Relaxed structures: LuGaO3

In LuGaO3, one Lu atom in 6 (site 1 of 2) was replaced by Ti or Sn. All runs used one cell of 30 atoms, in which the atoms and the lattice relaxed.

Ti substituting for Lu (site 1 of 2) in LuGaO3 (P63cm), 1 in 6, spin-polarized, relaxed in r2SCAN:
30
Lattice="5.8737 0 0 -2.9369 5.0868 0 0 0 11.6067" pbc="T T T"
Ga 1.97 0.015 0.013
Ga 4.875 1.699 0.013
Ga 1.965 3.373 0.013
O 0 3.391 0.205
O 2.937 1.696 0.299
O -0.883 1.547 1.918
O 2.039 3.549 1.918
O -1.156 5.078 1.918
Lu 2.937 1.696 2.735
Lu 0 3.391 2.732
Lu 0 0 3.252
O 1.059 1.845 3.983
O -1.868 3.247 3.983
O 0.809 5.081 3.983
O 0 0 5.621
Ga 3.901 0.015 5.87
Ga 1 1.701 5.87
Ga 3.91 3.371 5.87
O 2.937 1.696 6.077
O 0 3.391 6.135
O 4.032 0.092 7.777
O 1.001 1.548 7.777
O 3.778 3.446 7.777
Ti 2.937 1.696 8.546
Lu 0 3.391 8.559
Lu 0 0 9.018
O 2.166 0.079 9.733
O 4.723 1.837 9.733
O 1.922 3.172 9.733
O 0 0 11.33

Ti substituting for Lu (site 1 of 2) in LuGaO3 (P63cm), 1 in 6, spin-polarized, relaxed in PBEsol:
30
Lattice="5.8659 0 0 -2.933 5.08 0 0 0 11.5999" pbc="T T T"
Ga 1.968 0.017 0.007
Ga 4.867 1.696 0.007
Ga 1.964 3.367 0.007
O 0 3.387 0.202
O 2.933 1.693 0.314
O -0.876 1.542 1.922
O 2.036 3.55 1.922
O -1.159 5.068 1.922
Lu 2.933 1.693 2.722
Lu 0 3.387 2.722
Lu 0 0 3.252
O 1.065 1.847 3.974
O -1.866 3.234 3.974
O 0.801 5.079 3.974
O 0 0 5.615
Ga 3.896 0.012 5.864
Ga 0.995 1.7 5.864
Ga 3.908 3.368 5.864
O 2.933 1.693 6.129
O 0 3.387 6.161
O 4.023 0.104 7.79
O 1.012 1.544 7.79
O 3.764 3.432 7.79
Ti 2.933 1.693 8.504
Lu 0 3.387 8.561
Lu 0 0 9.018
O 2.172 0.093 9.709
O 4.699 1.835 9.709
O 1.927 3.152 9.709
O 0 0 11.305

Sn substituting for Lu (site 1 of 2) in LuGaO3 (P63cm), 1 in 6, relaxed in r2SCAN:
30
Lattice="5.9095 0 0 -2.9548 5.1178 0 0 0 11.747" pbc="T T T"
Ga 1.977 0.004 0.062
Ga 4.917 1.711 0.062
Ga 1.969 3.403 0.062
O 2.955 1.706 0.253
O 0 3.412 0.265
O 1.799 0.016 1.961
O 4.996 1.55 1.961
O 2.069 3.552 1.961
Lu 2.955 1.706 2.814
Lu 0 3.412 2.755
Lu 0 0 3.283
O 1.036 1.86 4.007
O -1.862 3.291 4.007
O 0.826 5.085 4.007
O 0 0 5.67
Ga 3.927 0.021 5.9
Ga 1.009 1.707 5.9
Ga 3.928 3.39 5.9
O 2.955 1.706 6.012
O 0 3.412 6.211
O 4.07 0.092 7.851
O 1 1.547 7.851
O 3.795 3.478 7.851
Lu 0 3.412 8.587
Sn 2.955 1.706 8.773
Lu 0 0 9.16
O 2.158 0.013 9.877
O 4.819 1.863 9.877
O 1.886 3.242 9.877
O 0 0 11.478

Sn substituting for Lu (site 1 of 2) in LuGaO3 (P63cm), 1 in 6, relaxed in PBEsol:
30
Lattice="5.9097 0 0 -2.9548 5.1179 0 0 0 11.7241" pbc="T T T"
Ga 1.978 0.003 0.061
Ga 4.918 1.711 0.061
Ga 1.969 3.404 0.061
O 2.955 1.706 0.281
O 0 3.412 0.279
O 1.794 0.011 1.965
O 5.003 1.549 1.965
O 2.067 3.559 1.965
Lu 0 3.412 2.749
Lu 2.955 1.706 2.787
Lu 0 0 3.277
O 1.047 1.861 3.992
O -1.867 3.281 3.992
O 0.82 5.094 3.992
O 0 0 5.639
Ga 3.928 0.017 5.885
Ga 1.006 1.707 5.885
Ga 3.93 3.393 5.885
O 2.955 1.706 6.047
O 0 3.412 6.203
O 4.084 0.074 7.837
O 0.977 1.544 7.837
O 3.803 3.5 7.837
Lu 0 3.412 8.572
Sn 2.955 1.706 8.724
Lu 0 0 9.148
O 2.16 0.011 9.853
O 4.82 1.865 9.853
O 1.884 3.242 9.853
O 0 0 11.448
